Relaxed structures: Sc4CoSb

One point defect at a time was put into Sc4CoSb: Sc vacancy (12-fold site); Sb-on-Sc antisite (13-fold site); Sc-on-Sb antisite. The perfect cell has 24 atoms. Its lattice was held, and the atoms relaxed.

A neutral Sc vacancy (12-fold site) in Sc4CoSb (C2/c), 24-atom cell, relaxed in r2SCAN:
23
Lattice="1.9213 -6.1895 5.0961 1.9213 6.1895 5.0961 -8.2739 0 0.0454" pbc="T T T"
Sc -6.362 -0.845 0.744
Co -0.533 0.009 1.294
Sc -2.988 -0.867 1.836
Sc -1.782 2.039 2.272
Sc -0.208 -1.99 2.95
Sc 0.969 0.902 3.367
Sb -5.605 -1.578 3.715
Co -1.633 -0.121 3.836
Sb -1.834 4.511 3.989
Sc -3.935 0.983 4.369
Sc -2.899 -2.072 4.801
Sc 1.107 4.127 4.762
Sc -5.618 -4.123 5.442
Sc -0.304 -0.816 5.958
Sb -2.723 -4.603 6.389
Co -2.84 -0.121 6.383
Sb 1.192 1.651 6.493
Sc -5.312 -0.844 6.839
Sc -4.169 2.012 7.285
Sc -2.695 -2.06 8
Sc -1.428 0.866 8.307
Co -3.949 0.019 8.929
Sc 1.83 0.87 9.44

A neutral Sc vacancy (12-fold site) in Sc4CoSb (C2/c), 24-atom cell, relaxed in PBEsol:
23
Lattice="1.9427 -6.1045 5.0469 1.9427 6.1045 5.0469 -8.1714 0 -0.0284" pbc="T T T"
Co -0.531 0.003 1.267
Sc -2.982 -0.893 1.8
Sc -1.781 2.003 2.252
Sc -0.216 -1.99 2.881
Sc 0.957 0.904 3.321
Sb -5.569 -1.54 3.671
Co -1.595 -0.106 3.788
Sb -1.757 4.47 3.907
Sc -3.932 0.979 4.303
Sc -2.849 -2.058 4.706
Sc 1.114 4.068 4.708
Sc -5.486 -4.061 5.33
Sc -4.323 5.262 5.718
Sc -0.192 -0.867 5.836
Sb -2.652 -4.554 6.295
Co -2.715 -0.094 6.266
Sb 1.332 1.605 6.358
Sc -5.195 -0.85 6.737
Sc -3.986 2.003 7.182
Sc -2.556 -2.016 7.855
Sc -1.256 0.914 8.146
Co -3.807 0.015 8.785
Sc 1.876 0.887 9.347

A neutral Sb-on-Sc antisite (13-fold site) in Sc4CoSb (C2/c), 24-atom cell, relaxed in r2SCAN:
24
Lattice="1.9213 -6.1895 5.0961 1.9213 6.1895 5.0961 -8.2739 0 0.0454" pbc="T T T"
Sc -6.133 -0.454 1.094
Co -0.594 -0.115 1.244
Sb -3.002 -1.267 1.712
Sc -2.536 1.662 1.841
Sb -5.522 2.369 2.1
Sc -0.45 -2.19 2.955
Sc 0.425 0.918 3.292
Co -1.791 -0.03 3.813
Sb -6.005 -1.509 4.054
Sc -4.272 0.906 4.393
Sc -2.993 -2.041 4.838
Sc 1.734 4.01 4.796
Sc -1.557 2.175 5.286
Sc -6.095 -4.081 5.469
Sc -0.263 -0.832 5.852
Sb 1.434 1.509 6.348
Co -2.649 0.185 6.417
Sc -4.829 -0.905 6.975
Sc -4.052 2.195 7.327
Sb 1.107 -2.385 8.029
Sc -1.922 -1.724 8.336
Sc -1.332 1.216 8.406
Co -3.667 0.086 9.046
Sc 1.788 0.303 9.229

A neutral Sb-on-Sc antisite (13-fold site) in Sc4CoSb (C2/c), 24-atom cell, relaxed in PBEsol:
24
Lattice="1.9427 -6.1045 5.0469 1.9427 6.1045 5.0469 -8.1714 0 -0.0284" pbc="T T T"
Sc -6.018 -0.443 1.024
Co -0.575 -0.114 1.222
Sb -2.969 -1.256 1.665
Sc -2.493 1.651 1.797
Sb -5.437 2.347 2.013
Sc -0.402 -2.178 2.912
Sc 0.465 0.91 3.268
Co -1.743 -0.032 3.751
Sb -5.894 -1.468 3.946
Sc -4.192 0.913 4.285
Sc -2.944 -2.028 4.712
Sc 1.722 3.95 4.745
Sc -1.473 2.156 5.229
Sc -5.957 -4.014 5.346
Sc -0.209 -0.86 5.77
Co -2.548 0.182 6.311
Sb 1.465 1.466 6.279
Sc -4.709 -0.889 6.831
Sc -3.943 2.182 7.202
Sb 1.17 -2.354 7.935
Sc -1.814 -1.72 8.228
Sc -1.221 1.211 8.289
Co -3.534 0.083 8.896
Sc 1.821 0.307 9.129

A neutral Sc-on-Sb antisite in Sc4CoSb (C2/c), 24-atom cell, relaxed in r2SCAN:
24
Lattice="1.9213 -6.1895 5.0961 1.9213 6.1895 5.0961 -8.2739 0 0.0454" pbc="T T T"
Sc -6.312 -0.857 1.016
Co -0.554 -0.038 1.28
Sc -3.069 -0.857 1.589
Sc -1.889 2.017 2.202
Sc -0.552 -2.171 2.892
Sc 0.711 0.814 3.354
Co -1.789 -0.004 3.78
Sb -6.117 -1.658 4.045
Sc -4.351 0.981 4.303
Sc -3.207 -1.913 4.561
Sc 1.366 4.019 4.764
Sc -5.572 -4.173 5.499
Sc -1.534 2.037 5.457
Sc -0.413 -0.996 5.849
Sc -2.77 -4.161 6.399
Co -2.77 0.03 6.399
Sb 1.367 1.482 6.376
Sc -5.126 -0.996 6.948
Sc -4.005 2.037 7.34
Sc -2.332 -1.913 8.236
Sc -1.188 0.981 8.494
Sb 0.578 -1.658 8.752
Co -3.75 -0.004 9.017
Sc 2.024 0.814 9.398

A neutral Sc-on-Sb antisite in Sc4CoSb (C2/c), 24-atom cell, relaxed in PBEsol:
24
Lattice="1.9427 -6.1045 5.0469 1.9427 6.1045 5.0469 -8.1714 0 -0.0284" pbc="T T T"
Sc -6.207 -0.872 0.862
Co -0.536 -0.025 1.258
Sc -3.036 -0.872 1.626
Sc -1.82 2.021 2.186
Sc -0.446 -2.122 2.851
Sc 0.797 0.857 3.296
Co -1.701 -0.011 3.733
Sb -5.908 -1.589 3.863
Sc -4.245 0.969 4.246
Sc -3.06 -1.924 4.542
Sc 1.318 3.982 4.713
Sc -5.481 -4.084 5.349
Sc -1.437 2.005 5.367
Sc -0.285 -0.998 5.779
Sc -2.679 -4.227 6.291
Co -2.679 0.014 6.291
Sb 1.407 1.463 6.305
Sc -5.073 -0.998 6.802
Sc -3.921 2.005 7.215
Sc -2.298 -1.924 8.04
Sc -1.113 0.969 8.336
Sb 0.55 -1.589 8.719
Co -3.657 -0.011 8.848
Sc 2.016 0.857 9.314
